Relaxed structures: Sr2In3

In Sr2In3, one In atom in 18 (9-fold site) was replaced by Ag, Cd or Hg. All runs used one cell of 30 atoms, in which the atoms and the lattice relaxed.

Sr2In3 (C2/m), relaxed in r2SCAN:
{"group": "C2/m", "cell": {"a": 11.102, "b": 11.157, "c": 5.251, "beta": 90.02}, "sites": [["In", "4f", 0.25, 0.25, 0.5], ["In", "4h", 0, 0.3685, 0.5], ["In", "4i", 0.132, 0, 0.5002], ["Sr", "4g", 0, 0.1735, 0], ["Sr", "4i", 0.1735, 0.5, 0.9998]]}

Ag substituting for In (9-fold site) in Sr2In3 (C2/m), 1 in 18, relaxed in r2SCAN:
30
Lattice="7.8652 -0.0429 5.209 -0.0429 7.8652 5.209 -7.8218 -7.8218 5.2081" pbc="T T T"
In -0.002 -0.01 2.618
In 0.994 2.86 2.613
In -3.903 -3.883 2.662
Sr 1.346 5.3 5.102
Sr -5.259 -6.441 5.171
Sr 1.392 -2.562 5.198
Sr -2.55 -1.367 5.246
Sr 2.569 1.355 5.209
Sr -1.397 2.557 5.251
In 2.86 6.814 7.744
In -2.851 -6.805 7.811
In 1.052 -4.944 7.819
In -3.901 -3.912 7.752
In -0.99 -2.902 7.819
Ag -4.96 -1.006 7.821
In -2.984 0.97 7.811
In 4.961 1.007 7.813
In 1.033 2.92 7.798
In 3.902 3.909 7.827
In 6.771 4.905 7.822
In -1.034 4.988 7.798
In 2.89 -1.064 7.865
In 0.028 0.008 7.871
Sr -1.333 -5.287 10.416
Sr -2.53 -1.348 10.38
Sr -1.393 2.561 10.375
Sr 5.266 6.48 10.418
Sr 1.397 -2.557 10.53
Sr 2.545 1.361 10.455
In -0.001 0.01 12.961

Ag substituting for In (9-fold site) in Sr2In3 (C2/m), 1 in 18, relaxed in PBEsol:
30
Lattice="7.7777 -0.032 5.1327 -0.032 7.7777 5.1327 -7.743 -7.743 5.1284" pbc="T T T"
In -3.856 -3.859 2.631
In -0.003 -0.01 2.574
In 0.994 2.824 2.571
Sr 1.342 5.247 5.025
Sr -5.211 -6.388 5.086
Sr 1.374 -2.531 5.12
Sr 2.545 1.344 5.133
Sr -2.532 -1.356 5.171
Sr -1.374 2.531 5.166
In -3.872 -3.843 7.637
In 2.836 6.741 7.637
In -2.822 -6.727 7.691
In 1.04 -4.885 7.703
In -0.98 -2.865 7.703
In 2.853 -1.051 7.742
Ag -4.909 -1.004 7.7
In -2.94 0.965 7.692
In 4.908 1.003 7.701
In 1.028 2.884 7.684
In 3.863 3.87 7.707
In -1.021 4.933 7.684
In 6.697 4.867 7.704
In 0.014 0.017 7.764
Sr -2.515 -1.338 10.218
Sr -1.37 2.535 10.228
Sr -1.323 -5.228 10.261
Sr 2.517 1.341 10.304
Sr 5.217 6.418 10.266
Sr 1.382 -2.523 10.372
In 0.03 0 12.77

Cd substituting for In (9-fold site) in Sr2In3 (C2/m), 1 in 18, relaxed in r2SCAN:
30
Lattice="7.8758 -0.0249 5.2353 -0.0249 7.8758 5.2353 -7.8497 -7.8497 5.2333" pbc="T T T"
In 1.013 2.89 2.625
In -0.002 -0.002 2.659
Sr -5.28 -6.46 5.235
Sr 1.383 -2.568 5.224
Sr -2.538 -1.357 5.236
Sr 2.565 1.358 5.234
Sr 1.34 5.291 5.22
Sr -1.389 2.561 5.253
In -2.877 -6.827 7.85
In -3.917 -3.928 7.826
In 3.942 -3.931 7.823
In 0.019 -0.008 7.823
In 4.977 1.027 7.838
In 1.02 2.897 7.846
In -1.053 4.971 7.846
In 2.882 6.832 7.816
In 1.049 -4.966 7.854
In -1.015 -2.901 7.854
Cd -4.969 -1.019 7.863
In 2.904 -1.047 7.887
In -2.936 1.015 7.865
In 3.924 3.923 7.895
In 6.816 4.938 7.86
Sr -1.348 -5.299 10.46
Sr 1.374 -2.576 10.502
Sr -2.535 -1.355 10.47
Sr 2.569 1.387 10.471
Sr -1.38 2.571 10.458
Sr 5.283 6.491 10.469
In -0.003 0.008 13.061

Cd substituting for In (9-fold site) in Sr2In3 (C2/m), 1 in 18, relaxed in PBEsol:
30
Lattice="7.7937 -0.0192 5.1551 -0.0192 7.7937 5.1551 -7.7705 -7.7705 5.1488" pbc="T T T"
In 0 -0.002 2.619
In 1.01 2.857 2.583
Sr -5.229 -6.4 5.145
Sr 1.368 -2.538 5.146
Sr 1.333 5.239 5.133
Sr -2.516 -1.345 5.159
Sr 2.542 1.347 5.154
Sr -1.37 2.537 5.169
In -2.846 -6.753 7.726
In 1.035 -4.914 7.732
In -3.881 -3.881 7.697
In -1.007 -2.871 7.732
Cd -4.918 -1.012 7.736
In 0.012 0 7.708
In -2.898 1.008 7.74
In 4.927 1.02 7.72
In 1.018 2.869 7.725
In -1.038 4.925 7.725
In 6.744 4.898 7.738
In 2.854 6.761 7.696
In 2.872 -1.035 7.765
In 3.886 3.887 7.774
Sr -1.336 -5.242 10.299
Sr 1.361 -2.546 10.339
Sr -2.512 -1.342 10.3
Sr 2.542 1.371 10.314
Sr -1.362 2.544 10.295
Sr 5.234 6.43 10.309
In 0.007 0.006 12.853
In 3.887 3.9 12.864

Hg substituting for In (9-fold site) in Sr2In3 (C2/m), 1 in 18, relaxed in r2SCAN:
30
Lattice="7.8901 -0.0369 5.2116 -0.0369 7.8901 5.2116 -7.8514 -7.8514 5.2085" pbc="T T T"
In -0.008 -0.004 2.641
In 1.006 2.879 2.604
Sr 1.346 5.309 5.131
Sr -5.289 -6.476 5.184
Sr 1.392 -2.571 5.205
Sr -2.547 -1.362 5.235
Sr 2.564 1.353 5.21
Sr -1.389 2.575 5.224
In -2.888 -6.852 7.808
In 1.058 -4.959 7.824
In -3.902 -3.967 7.782
In 3.957 -3.928 7.81
In -0.996 -2.906 7.824
Hg -4.955 -0.991 7.829
In 0.035 -0.007 7.81
In -2.919 1.045 7.826
In 4.979 1.016 7.809
In 1.024 2.915 7.809
In 6.805 4.932 7.816
In -1.048 4.987 7.809
In 2.864 6.828 7.76
In 2.91 -1.054 7.869
In 3.922 3.918 7.853
Sr -1.344 -5.307 10.408
Sr -2.55 -1.362 10.395
Sr 2.565 1.379 10.447
Sr -1.384 2.58 10.418
Sr 5.28 6.491 10.422
Sr 1.395 -2.569 10.51
In -0.041 0.024 12.994

Hg substituting for In (9-fold site) in Sr2In3 (C2/m), 1 in 18, relaxed in PBEsol:
30
Lattice="7.807 -0.0279 5.1323 -0.0279 7.807 5.1323 -7.7749 -7.7749 5.1259" pbc="T T T"
In -0.007 -0.005 2.601
In 1.004 2.845 2.561
Sr -5.239 -6.42 5.096
Sr 1.376 -2.542 5.126
Sr 2.542 1.343 5.131
Sr -1.368 2.549 5.139
Sr 1.339 5.256 5.053
Sr -2.528 -1.35 5.158
In 2.84 6.758 7.646
In -2.859 -6.777 7.686
In 1.045 -4.905 7.703
In -3.873 -3.908 7.659
In 3.92 -3.893 7.701
In -0.988 -2.873 7.703
Hg -4.908 -0.99 7.702
In 2.876 -1.042 7.742
In 0.025 0.003 7.701
In -2.881 1.037 7.701
In 4.928 1.011 7.692
In 1.02 2.884 7.69
In 3.885 3.883 7.733
In -1.034 4.938 7.69
In 6.735 4.894 7.694
Sr -1.334 -5.252 10.247
Sr -2.531 -1.349 10.228
Sr 1.38 -2.538 10.343
Sr 2.54 1.362 10.29
Sr -1.365 2.553 10.26
Sr 5.232 6.431 10.264
In -0.018 0.016 12.791
